Trigonal Al7NAs6 from first principles

Al7NAs6 was built from In7NAs6 (R3m; itself made from InAs by substitution) by replacing In by Al.

Method
We optimised the atoms and lattice with plane-wave r2SCAN in VASP, keeping the symmetry. For comparison we relaxed it with PBEsol (VASP) and the machine-learned potential PET-OMat-S.

Computing times, on virtual CPUs of a shared Intel Xeon server
Method | k-points | One run
r2SCAN (VASP) | 7×7×7 | 2.9 min on 8 CPUs
PBEsol (VASP) | 7×7×7 | 4.9 min on 2 CPUs
PET-OMat-S | n/a | under 1 s on 1 CPU
One run is the wall time to compute the 14-atom cell from scratch, at fixed geometry with those k-points, plus any analysis of its bands, orbitals and charges, which differs between methods.

A machine-learned potential finds that this structure, once disturbed, distorts and gains at least 77 meV per atom.

Properties
Property | Method and value
Band gap (eV) | r2SCAN gives 0.50, PBEsol gives 0.12
Formation energy (eV/atom) | r2SCAN gives −0.569, PBEsol gives −0.392, PET-OMat-S gives −0.426
Volume per atom (Å³) | r2SCAN gives 20.98, PBEsol gives 21.03, PET-OMat-S gives 21.58
Harmonic-mean electron mass (m_e) | r2SCAN gives 0.189
Harmonic-mean hole mass (m_e) | r2SCAN gives 0.32

In r2SCAN the gap is direct; the valence edge is mainly As p.

Stability
At 0 K, PET-OMat-S finds it unstable against strain.

Structure
The crystal is trigonal (R3m). Its primitive cell in fractional coordinates:
a, b, c = 3.902, 3.902, 22.393 Å; α, β, γ = 95°, 95°, 60°
N 0.2866 0.2866 0.8597
As 0.9949 0.9949 0.9847
As 0.5766 0.5766 0.7298
As 0.8604 0.8604 0.5811
As 0.144 0.144 0.432
As 0.4276 0.4276 0.2828
As 0.7112 0.7112 0.1337
Al 0.3146 0.3146 0.9439
Al 0.613 0.613 0.8389
Al 0.897 0.897 0.691
Al 0.1806 0.1806 0.5419
Al 0.4642 0.4642 0.3927
Al 0.7478 0.7478 0.2435
Al 0.0315 0.0315 0.0944